Orthorhombic Nb3Ru6Mn2Fe from first principles

This crystal was built from NbRu2Fe (Fm-3m) by replacing 66.7% of the Fe by Mn in an ordered pattern.

How was it computed?
We optimised the atoms and lattice with plane-wave r2SCAN, keeping the symmetry. For comparison we relaxed it with the hybrid HSE06 and PBEsol.

Computing times, on virtual CPUs of a shared AMD EPYC server
Method | k-points | One run
r2SCAN | 8×8×8 | 3.1 min on 2 CPUs
PBEsol | 8×8×8 | 1.9 min on 2 CPUs
HSE06 | 8×8×8 | 2.9 min on 16 CPUs
PBEsol+DMFT (w2dynamics) | 8×8×8 | not given
One run is the wall time to compute the 12-atom cell from scratch, at fixed geometry with those k-points, plus any analysis of its bands, orbitals and charges, which differs between methods. DMFT's k-points and times are for primitive cells, which can have fewer atoms, and one run covers its bands and all the iterations of its loop.

r2SCAN tends to overstate a metal's moments. The formation energy's elemental references include antiferromagnetic fcc Mn. HSE06 tends to make a metal's bands too wide and its moments too large, so a GGA is often nearer to measurement. Bulk Nb3Ru6Mn2Fe was computed with parallel spins. At its relaxed geometry under PBEsol, one antiparallel start ends within 15 meV per magnetic atom, so the true order is left open.

Where are the atoms?
{"space_group": "Immm (No. 71)", "abc_angstrom": [4.364, 6.175, 13.094], "angles": [90, 90, 90], "sites": [["Mn", "4j", 0.5, 0, 0.1665], ["Fe", "2d", 0, 0.5, 0], ["Nb", "4i", 0, 0, 0.3319], ["Nb", "2a", 0, 0, 0], ["Ru", "8l", 0, 0.2526, 0.1647], ["Ru", "4h", 0, 0.2451, 0.5]]}

What does the calculation predict?
Formation energy (eV/atom): r2SCAN gives −0.291, HSE06 gives −0.424, PBEsol gives −0.092
Spin moment per atom (μB): r2SCAN gives 1.12, HSE06 gives 1.18, PBEsol gives 1.05
Volume per atom (Å³): r2SCAN gives 14.70, HSE06 gives 14.70, PBEsol gives 14.26
Bulk modulus (GPa): PBEsol gives 243

It has no band gap in r2SCAN. It has none in HSE06 either. Dynamical mean-field theory (PBEsol+DMFT in w2dynamics; U = 6.6 eV and J = 0.82 eV on Fe d; U = 6 eV and J = 0.76 eV on Mn d; U = 3 eV and J = 0.48 eV on Nb d; U = 4.7 eV and J = 0.62 eV on Ru d) describes the paramagnet at 600 K. Such results depend on U and J. The paramagnet is a bad metal, in which d electrons of Mn and Fe scatter too strongly to form quasiparticles, so it has no mass enhancement. It has unscreened d moments of up to 3.8 μB.

What is known of its stability?
At 0 K, r2SCAN finds no imaginary vibration at the zone centre.